Computed properties of Hg6Si2Ge (P-3m1)

Hg6Si2Ge was derived from Mg6Si2Ge (P-3m1; itself made from Mg2Si by substitution) by replacing Mg by Hg.

PBEsol: plane-wave DFT (VASP), gave the structure
MACE-MPA-0: machine-learned potential, relaxed for itself
revPBE+D3(BJ): plane-wave DFT (Quantum ESPRESSO), relaxed for itself

Computing times, on virtual CPUs of a shared server
Method | k-points | One run
PBEsol (VASP) | 7×7×3 | not given
revPBE+D3(BJ) (Quantum ESPRESSO) | 7×7×3 | 2.5 min on 2 CPUs
SCAN (GPAW) | 7×7×3 | not given
MACE-MPA-0 | n/a | under 1 s on 1 CPU
One run is the wall time to compute the 9-atom cell from scratch, at fixed geometry with those k-points, plus any analysis of its bands, orbitals and charges, which differs between methods.

A machine-learned potential finds that this structure, once disturbed, distorts and gains at least 22 meV per atom. The density of states is a broadened average over interpolated bands, and can be 20% or more from the value at the Fermi level itself.

Property | PBEsol | MACE-MPA-0 | revPBE+D3(BJ)
Formation energy (eV/atom) | 0.233 | 0.315 | 0.312
Volume per atom (Å³) | 22.75 | 24.44 | 22.70
Bulk modulus (GPa) | n/a | 39 | n/a
Density of states at E_F (states/eV per atom) | 0.33 | n/a | 0.33
Highest phonon at Γ (cm⁻¹) | 191 | 126 | n/a

It has no band gap in PBEsol. Local-orbital PBEsol in the program SIESTA disagrees on the highest TO phonon at Γ, giving 244 cm⁻¹.

At 0 K, PBEsol finds no imaginary vibration at the zone centre, though MACE-MPA-0 finds it unstable, with imaginary vibration in a supercell of 36 atoms (down to 28i cm⁻¹). In PBEsol it is unstable against its elements.

The crystal is trigonal, P-3m1 (No. 164), with a = 4.551 Å, c = 11.415 Å. Its sites are Hg 2d (2/3, 1/3, 0.4201), 2c (0, 0, 0.2552), 2d (1/3, 2/3, 0.0931); Si 2d (1/3, 2/3, 0.3356); Ge 1a (0, 0, 0).